Relaxed structures: Cu2CdSnS4

The Cu and Sn atoms of Cu2CdSnS4 were arranged in different patterns on the sites that they share. All patterns used one cell of 16 atoms with 6 of these sites, and the atoms and the lattice relaxed.

Cu2CdSnS4 (Fmm2), relaxed in r2SCAN (VASP):
{"group": "Fmm2", "cell": {"a": 7.896, "b": 7.902, "c": 10.878}, "sites": [["Cd", "4a", 0, 0, 0], ["Cu", "8b", 0.25, 0.25, 0.2502], ["S", "8c", 0, 0.2412, 0.6396], ["S", "8d", 0.2412, 0, 0.3602], ["Sn", "4a", 0, 0, 0.5]]}

Cu2CdSnS4 (C2), relaxed in r2SCAN (VASP):
{"group": "C2", "cell": {"a": 7.804, "b": 11.143, "c": 5.517, "beta": 134.99}, "sites": [["Cd", "2a", 0, 0.0003, 0], ["Cu", "2a", 0, 0.4997, 0], ["Cu", "2b", 0, 0.2497, 0.5], ["S", "4c", 0.2209, 0.372, 0.4623], ["S", "4c", 0.2408, 0.628, 0.02], ["Sn", "2b", 0, 0.7502, 0.5]]}

Cu2CdSnS4 (started in C2), relaxed in PBEsol (VASP):
{"group": "I-4", "cell": {"a": 5.479, "c": 11.058}, "sites": [["Cd", "2a", 0, 0, 0], ["Cu", "2b", 0, 0, 0.5], ["Cu", "2c", 0, 0.5, 0.25], ["S", "8g", 0.2171, 0.7566, 0.3729], ["Sn", "2d", 0, 0.5, 0.75]]}

Cu2CdSnS4 (P1), relaxed in r2SCAN (VASP):
16
Lattice="-2.7836 2.7912 5.5036 2.7841 -2.7876 5.5019 5.5754 5.5866 0.0021" pbc="T T T"
S 4.084 4.266 1.487
S 1.397 1.48 1.579
S 1.357 4.199 3.917
S 4.15 1.307 4.033
S 4.314 6.834 4.022
S 1.349 -1.164 4.151
Cu 0.003 0.098 5.521
Sn 0.034 5.456 5.504
Cd 2.601 2.756 5.648
S 4.362 4.198 6.839
S 1.253 1.25 7.006
Cu -0.029 2.73 8.153
Sn 2.972 5.608 8.246
Cu 2.657 -0.024 8.275
Cu 5.557 2.906 8.344
Cd 0.186 0.025 10.839

Cu2CdSnS4 (P1), relaxed in PBEsol (VASP):
16
Lattice="-2.7584 2.7647 5.4762 2.7574 -2.7597 5.473 5.5262 5.5349 0.002" pbc="T T T"
S 4.036 4.257 1.48
S 1.366 1.446 1.589
S 1.353 4.144 3.875
S 4.069 1.283 4.003
S 4.281 6.77 3.998
S 1.363 -1.121 4.14
Cu 0.002 0.095 5.492
Sn 0.025 5.401 5.477
Cd 2.588 2.743 5.617
S 4.358 4.146 6.782
S 1.241 1.239 6.97
Cu -0.017 2.716 8.122
Cu 2.639 -0.014 8.236
Sn 2.951 5.555 8.209
Cu 5.501 2.874 8.298
Cd 0.164 0.015 10.795

Cu2CdSnS4 (Ama2), relaxed in r2SCAN (VASP):
{"group": "Ama2", "cell": {"a": 7.868, "b": 7.858, "c": 11.065}, "sites": [["Cd", "4b", 0.25, 0.224, 0.7471], ["Cu", "4a", 0, 0, 0.5111], ["Cu", "4b", 0.25, 0.2686, 0.2534], ["S", "4b", 0.25, 0.0197, 0.1316], ["S", "4b", 0.25, 0.4772, 0.1133], ["S", "8c", 0.0175, 0.2309, 0.3777], ["Sn", "4a", 0, 0, 0.988]]}

Cu2CdSnS4 (Ama2), relaxed in PBEsol (VASP):
{"group": "Ama2", "cell": {"a": 7.773, "b": 7.842, "c": 10.944}, "sites": [["Cd", "4b", 0.25, 0.2281, 0.7467], ["Cu", "4a", 0, 0, 0.5121], ["Cu", "4b", 0.25, 0.2644, 0.2536], ["S", "4b", 0.25, 0.0208, 0.1328], ["S", "4b", 0.25, 0.4767, 0.1162], ["S", "8c", 0.0178, 0.2236, 0.3772], ["Sn", "4a", 0, 0, 0.984]]}
